Relaxed structures: TiNb2Mo5

In TiNb2Mo5, every Ti atom was replaced by V, Hf or W. Each began in the structure of TiNb2Mo5, and the atoms and the lattice relaxed within its symmetry.

TiNb2Mo5 (I4/mmm), relaxed in BEEF-vdW (VASP):
{"group": "I4/mmm", "cell": {"a": 6.396, "c": 6.397}, "sites": [["Mo", "2b", 0, 0, 0.5], ["Mo", "8f", 0.25, 0.25, 0.25], ["Nb", "4c", 0, 0.5, 0], ["Ti", "2a", 0, 0, 0]]}

TiNb2Mo5 (I4/mmm), relaxed in AM05 (VASP):
{"group": "I4/mmm", "cell": {"a": 6.31, "c": 6.31}, "sites": [["Mo", "2b", 0, 0, 0.5], ["Mo", "8f", 0.25, 0.25, 0.25], ["Nb", "4c", 0, 0.5, 0], ["Ti", "2a", 0, 0, 0]]}

TiNb2Mo5 (I4/mmm), relaxed in r2SCAN+SOC (our DFT code):
{"group": "I4/mmm", "cell": {"a": 6.367, "c": 6.365}, "sites": [["Mo", "2b", 0, 0, 0.5], ["Mo", "8f", 0.25, 0.25, 0.25], ["Nb", "4c", 0, 0.5, 0], ["Ti", "2a", 0, 0, 0]]}

VNb2Mo5 (I4/mmm), relaxed in r2SCAN+SOC (our DFT code):
{"group": "I4/mmm", "cell": {"a": 6.325, "c": 6.333}, "sites": [["Mo", "2b", 0, 0, 0.5], ["Mo", "8f", 0.25, 0.25, 0.25], ["Nb", "4c", 0, 0.5, 0], ["V", "2a", 0, 0, 0]]}

HfNb2Mo5 (I4/mmm), relaxed in PBEsol (our DFT code):
{"group": "I4/mmm", "cell": {"a": 6.391, "c": 6.386}, "sites": [["Hf", "2a", 0, 0, 0], ["Mo", "2b", 0, 0, 0.5], ["Mo", "8f", 0.25, 0.25, 0.25], ["Nb", "4c", 0, 0.5, 0]]}

HfNb2Mo5 (I4/mmm), relaxed in r2SCAN+SOC (our DFT code):
{"group": "I4/mmm", "cell": {"a": 6.439, "c": 6.431}, "sites": [["Hf", "2a", 0, 0, 0], ["Mo", "2b", 0, 0, 0.5], ["Mo", "8f", 0.25, 0.25, 0.25], ["Nb", "4c", 0, 0.5, 0]]}

HfNb2Mo5 (I4/mmm), relaxed in HSE06 (our DFT code):
{"group": "I4/mmm", "cell": {"a": 6.412, "c": 6.403}, "sites": [["Hf", "2a", 0, 0, 0], ["Mo", "2b", 0, 0, 0.5], ["Mo", "8f", 0.25, 0.25, 0.25], ["Nb", "4c", 0, 0.5, 0]]}

WNb2Mo5 (I4/mmm), relaxed in PBEsol (our DFT code):
{"group": "I4/mmm", "cell": {"a": 6.331, "c": 6.325}, "sites": [["Mo", "2b", 0, 0, 0.5], ["Mo", "8f", 0.25, 0.25, 0.25], ["Nb", "4c", 0, 0.5, 0], ["W", "2a", 0, 0, 0]]}

WNb2Mo5 (I4/mmm), relaxed in BEEF-vdW (VASP):
{"group": "I4/mmm", "cell": {"a": 6.405, "c": 6.401}, "sites": [["Mo", "2b", 0, 0, 0.5], ["Mo", "8f", 0.25, 0.25, 0.25], ["Nb", "4c", 0, 0.5, 0], ["W", "2a", 0, 0, 0]]}

WNb2Mo5 (I4/mmm), relaxed in AM05 (VASP):
{"group": "I4/mmm", "cell": {"a": 6.322, "c": 6.317}, "sites": [["Mo", "2b", 0, 0, 0.5], ["Mo", "8f", 0.25, 0.25, 0.25], ["Nb", "4c", 0, 0.5, 0], ["W", "2a", 0, 0, 0]]}

WNb2Mo5 (I4/mmm), relaxed in r2SCAN+SOC (our DFT code):
{"group": "I4/mmm", "cell": {"a": 6.375, "c": 6.37}, "sites": [["Mo", "2b", 0, 0, 0.5], ["Mo", "8f", 0.25, 0.25, 0.25], ["Nb", "4c", 0, 0.5, 0], ["W", "2a", 0, 0, 0]]}

WNb2Mo5 (I4/mmm), relaxed in HSE06 (our DFT code):
{"group": "I4/mmm", "cell": {"a": 6.343, "c": 6.344}, "sites": [["Mo", "2b", 0, 0, 0.5], ["Mo", "8f", 0.25, 0.25, 0.25], ["Nb", "4c", 0, 0.5, 0], ["W", "2a", 0, 0, 0]]}

WNb2Mo5 (I4/mmm), relaxed in WC (SIESTA):
{"group": "I4/mmm", "cell": {"a": 6.351, "c": 6.348}, "sites": [["Mo", "2b", 0, 0, 0.5], ["Mo", "8f", 0.25, 0.25, 0.25], ["Nb", "4c", 0, 0.5, 0], ["W", "2a", 0, 0, 0]]}
